Relaxed structures: InGa3As2Sb2

In InGa3As2Sb2, a fraction x of the Sb atoms was replaced by P. Every composition used one cell of 8 atoms with 2 of these sites, and the atoms and the lattice relaxed.

InGa3As2Sb2 (Amm2), relaxed in LDA (VASP):
{"group": "Amm2", "cell": {"a": 4.212, "b": 8.386, "c": 11.906}, "sites": [["As", "2a", 0, 0, 0.1351], ["As", "2a", 0, 0, 0.6239], ["Ga", "2b", 0.5, 0, 0.5079], ["Ga", "4d", 0, 0.2486, 0.7418], ["In", "2b", 0.5, 0, 0.0094], ["Sb", "4e", 0.5, 0.2423, 0.3701]]}

InGa3As2Sb2 (Amm2), relaxed in SG4 (VASP):
{"group": "Amm2", "cell": {"a": 4.244, "b": 8.445, "c": 11.992}, "sites": [["As", "2a", 0, 0, 0.1354], ["As", "2a", 0, 0, 0.6237], ["Ga", "2b", 0.5, 0, 0.5079], ["Ga", "4d", 0, 0.2483, 0.7417], ["In", "2b", 0.5, 0, 0.0098], ["Sb", "4e", 0.5, 0.2423, 0.3699]]}

InGa3As2Sb2 (Amm2), relaxed in AM05 (SIESTA):
{"group": "Amm2", "cell": {"a": 4.283, "b": 8.534, "c": 12.115}, "sites": [["As", "2a", 0, 0, 0.1345], ["As", "2a", 0, 0, 0.6241], ["Ga", "2b", 0.5, 0, 0.5076], ["Ga", "4d", 0, 0.249, 0.7422], ["In", "2b", 0.5, 0, 0.0089], ["Sb", "4e", 0.5, 0.2423, 0.3702]]}

InGa3As2SbP (Pm), relaxed in r2SCAN (our DFT code):
{"group": "Pm", "cell": {"a": 7.167, "b": 4.128, "c": 7.186, "beta": 109.51}, "sites": [["As", "1a", 0.1337, 0, 0.8633], ["As", "1a", 0.623, 0, 0.3744], ["Ga", "1a", 0.006, 0, 0.4956], ["Ga", "1a", 0.4912, 0, 0.0105], ["Ga", "1b", 0.4871, 0.5, 0.4847], ["In", "1b", 0.0165, 0.5, 0.0126], ["P", "1b", 0.1298, 0.5, 0.3888], ["Sb", "1b", 0.6126, 0.5, 0.87]]}

InGa3As2SbP (Pm), relaxed in PBEsol (our DFT code):
{"group": "Pm", "cell": {"a": 7.142, "b": 4.116, "c": 7.164, "beta": 109.47}, "sites": [["As", "1a", 0.1335, 0, 0.863], ["As", "1a", 0.6236, 0, 0.375], ["Ga", "1a", 0.0058, 0, 0.495], ["Ga", "1a", 0.4915, 0, 0.0111], ["Ga", "1b", 0.4868, 0.5, 0.4844], ["In", "1b", 0.0165, 0.5, 0.013], ["P", "1b", 0.1296, 0.5, 0.3888], ["Sb", "1b", 0.6127, 0.5, 0.8697]]}

InGa3As2SbP (Pm), relaxed in LDA (VASP):
{"group": "Pm", "cell": {"a": 7.081, "b": 4.082, "c": 7.104, "beta": 109.46}, "sites": [["As", "1a", 0.1334, 0, 0.8627], ["As", "1a", 0.6235, 0, 0.375], ["Ga", "1a", 0.0055, 0, 0.4947], ["Ga", "1a", 0.4915, 0, 0.0112], ["Ga", "1b", 0.487, 0.5, 0.4846], ["In", "1b", 0.0166, 0.5, 0.013], ["P", "1b", 0.1297, 0.5, 0.3889], ["Sb", "1b", 0.6128, 0.5, 0.8699]]}

InGa3As2SbP (Pm), relaxed in SG4 (VASP):
{"group": "Pm", "cell": {"a": 7.128, "b": 4.108, "c": 7.155, "beta": 109.46}, "sites": [["As", "1a", 0.1331, 0, 0.8622], ["As", "1a", 0.6237, 0, 0.3751], ["Ga", "1a", 0.0057, 0, 0.4943], ["Ga", "1a", 0.4911, 0, 0.0114], ["Ga", "1b", 0.4866, 0.5, 0.4841], ["In", "1b", 0.0172, 0.5, 0.0139], ["P", "1b", 0.1297, 0.5, 0.3894], ["Sb", "1b", 0.6128, 0.5, 0.8696]]}

InGa3As2SbP (Pm), relaxed in AM05 (SIESTA):
{"group": "Pm", "cell": {"a": 7.203, "b": 4.152, "c": 7.223, "beta": 109.49}, "sites": [["As", "1a", 0.1332, 0, 0.8637], ["As", "1a", 0.6235, 0, 0.3748], ["Ga", "1a", 0.006, 0, 0.4952], ["Ga", "1a", 0.4916, 0, 0.0105], ["Ga", "1b", 0.4871, 0.5, 0.4848], ["In", "1b", 0.0159, 0.5, 0.0127], ["P", "1b", 0.1298, 0.5, 0.3884], ["Sb", "1b", 0.6128, 0.5, 0.8698]]}

InGa3As2P2 (Amm2), relaxed in SG4 (VASP):
{"group": "Amm2", "cell": {"a": 3.981, "b": 8.003, "c": 11.314}, "sites": [["As", "2a", 0, 0, 0.1357], ["As", "2a", 0, 0, 0.6254], ["Ga", "2b", 0.5, 0, 0.4954], ["Ga", "4d", 0, 0.25, 0.7545], ["In", "2b", 0.5, 0, 0.9942], ["P", "4e", 0.5, 0.2394, 0.3702]]}

InGa3As2P2 (Amm2), relaxed in AM05 (SIESTA):
{"group": "Amm2", "cell": {"a": 4.021, "b": 8.079, "c": 11.422}, "sites": [["As", "2a", 0, 0, 0.1351], ["As", "2a", 0, 0, 0.6254], ["Ga", "2b", 0.5, 0, 0.4955], ["Ga", "4d", 0, 0.2497, 0.2544], ["In", "2b", 0.5, 0, 0.9945], ["P", "4e", 0.5, 0.2399, 0.3704]]}
